Relaxed structures: SnTeSe

In a sheet of SnTeSe, every Sn atom was replaced by Nb, Mo or Re. Each began in the structure of SnTeSe, and the atoms and the in-plane lattice relaxed within its symmetry.

A sheet of SnTeSe, relaxed in PBE (CP2K):
6
Lattice="3.9619 0 0 0 7.0249 0 0 0 17.045" pbc="T T F"
Te 0 4.982 6.802
Se 1.981 1.457 7.109
Sn 0 0.278 8.662
Sn 1.981 3.791 8.662
Se 1.981 6.124 10.215
Te 0 2.599 10.522

A sheet of MoTeSe, unstable to distortion according to a learned potential, relaxed in PBEsol (VASP):
6
Lattice="3.3182 0 0 0 5.7317 0 0 0 16.6101" pbc="T T F"
Te 0 4.052 6.372
Se 1.659 1.176 6.633
Mo 0 0.227 8.305
Mo 1.659 3.093 8.305
Se 1.659 5.009 9.978
Te 0 2.134 10.238

A sheet of ReTeSe, unstable to distortion according to a learned potential, relaxed in PBEsol (VASP):
6
Lattice="3.2151 0 0 0 5.5519 0 0 0 16.5841" pbc="T T F"
Te 0 3.912 6.303
Se 1.608 1.147 6.567
Re 0 0.22 8.292
Re 1.608 2.996 8.292
Se 1.608 4.844 10.017
Te 0 2.08 10.282

A sheet of ReTeSe, unstable to distortion according to a learned potential, relaxed in r2SCAN (VASP):
6
Lattice="3.2985 0 0 0 5.6996 0 0 0 16.5841" pbc="T T F"
Te 0 4.02 6.341
Se 1.649 1.176 6.612
Re 0 0.226 8.292
Re 1.649 3.075 8.292
Se 1.649 4.975 9.972
Te 0 2.131 10.243

A sheet of ReTeSe, unstable to distortion according to a learned potential, relaxed in PBE (CP2K):
6
Lattice="3.2851 0 0 0 5.675 0 0 0 16.5841" pbc="T T F"
Te 0 4.001 6.292
Se 1.643 1.171 6.585
Re 0 0.225 8.292
Re 1.643 3.062 8.292
Se 1.643 4.953 9.999
Te 0 2.123 10.292
